Relaxed structures: K3CrO8

One point defect at a time was put into K3CrO8: K vacancy (8-fold site); O interstitial; Li interstitial. The perfect cell has 24 atoms. Its lattice was held, and the atoms relaxed.

A neutral K vacancy (8-fold site) in K3CrO8 (I-42m), 24-atom cell, spin-polarized, relaxed in r2SCAN:
{"group": "P-42m", "cell": {"a": 6.695, "c": 7.551}, "sites": [["Cr", "1c", 0, 0, 0.5], ["Cr", "1d", 0.5, 0.5, 0], ["K", "1b", 0.5, 0.5, 0.5], ["K", "4m", 0, 0.5, 0.2258], ["O", "4n", 0.1387, 0.1387, 0.6763], ["O", "4n", 0.2038, 0.2038, 0.5086], ["O", "4n", 0.2966, 0.2966, 0.0138], ["O", "4n", 0.3655, 0.3655, 0.181]]}

A neutral K vacancy (8-fold site) in K3CrO8 (I-42m), 24-atom cell, spin-polarized, relaxed in PBEsol:
{"group": "P-42m", "cell": {"a": 6.676, "c": 7.561}, "sites": [["Cr", "1c", 0, 0, 0.5], ["Cr", "1d", 0.5, 0.5, 0], ["K", "1b", 0.5, 0.5, 0.5], ["K", "4m", 0, 0.5, 0.2271], ["O", "4n", 0.1395, 0.1395, 0.678], ["O", "4n", 0.201, 0.201, 0.5076], ["O", "4n", 0.2989, 0.2989, 0.0129], ["O", "4n", 0.3652, 0.3652, 0.1814]]}

A neutral O interstitial in K3CrO8 (I-42m), 24-atom cell, spin-polarized, relaxed in r2SCAN:
25
Lattice="0 6.6948 0 6.6948 0 0 0 0 -7.5508" pbc="T T T"
O 4.845 2.067 -7.505
Cr 3.435 3.406 -7.525
O 4.754 4.752 -7.488
K 6.537 6.618 -7.543
O 1.985 4.662 -7.338
O 4.252 2.362 -6.24
O 2.466 4.118 -6.108
K 6.676 3.317 -5.627
K 3.355 6.562 -5.522
O 0.925 0.882 -5.099
O 5.84 5.775 -5.114
O 5.351 5.289 -3.858
O 1.399 1.361 -3.837
K 3.405 3.32 -3.802
O 1.393 5.28 -3.651
Cr 0.034 6.672 -3.746
O 5.356 1.362 -3.647
O 5.834 0.882 -2.385
O 0.924 5.765 -2.386
K 3.373 0.005 -2.164
K 0.011 3.336 -1.967
O 2.565 2.636 -1.449
O 4.349 4.406 -1.267
O 1.911 2.047 -0.207
O 2.215 0.756 -0.05

A neutral O interstitial in K3CrO8 (I-42m), 24-atom cell, spin-polarized, relaxed in PBEsol:
25
Lattice="0 6.6755 0 6.6755 0 0 0 0 -7.5613" pbc="T T T"
K 6.508 6.589 -7.56
O 4.841 2.058 -7.511
Cr 3.432 3.397 -7.534
O 4.749 4.736 -7.451
O 1.992 4.655 -7.336
O 4.228 2.33 -6.254
O 2.448 4.085 -6.113
K 6.637 3.305 -5.651
K 3.332 6.522 -5.548
O 0.918 0.881 -5.107
O 5.815 5.757 -5.116
O 5.33 5.274 -3.863
O 1.391 1.354 -3.847
K 3.388 3.302 -3.828
O 1.386 5.267 -3.651
Cr 0.029 6.653 -3.749
O 5.335 1.355 -3.644
O 5.813 0.88 -2.384
O 0.922 5.749 -2.389
K 3.357 0.007 -2.163
K 0.025 3.321 -1.997
O 2.595 2.664 -1.476
O 4.374 4.42 -1.231
O 1.911 2.051 -0.217
O 2.194 0.772 -0.053

A neutral Li interstitial in K3CrO8 (I-42m), 24-atom cell, spin-polarized, relaxed in r2SCAN:
25
Lattice="0 6.6948 0 6.6948 0 0 0 0 -7.5508" pbc="T T T"
O 2.132 4.838 -7.461
Cr 3.472 3.438 -7.347
O 4.821 1.968 -7.185
O 2.438 4.395 -6.119
O 4.318 2.511 -5.961
K 3.205 0.159 -5.808
K 0.009 3.45 -5.7
O 5.603 5.86 -5.224
O 0.681 0.914 -5.111
O 5.137 5.277 -4.01
O 1.204 1.3 -3.838
K 3.147 3.251 -3.839
O 1.17 5.239 -3.79
Cr 6.498 6.643 -3.798
O 5.125 1.325 -3.558
O 0.68 5.637 -2.507
O 5.617 0.763 -2.316
K 3.241 6.086 -2.212
K 0.266 3.172 -1.786
Li 4.291 1.832 -1.482
O 4.27 3.825 -1.476
O 2.414 1.674 -1.423
O 4.94 4.62 -0.434
K 0.199 0.044 -0.072
O 2.111 2.117 -0.042
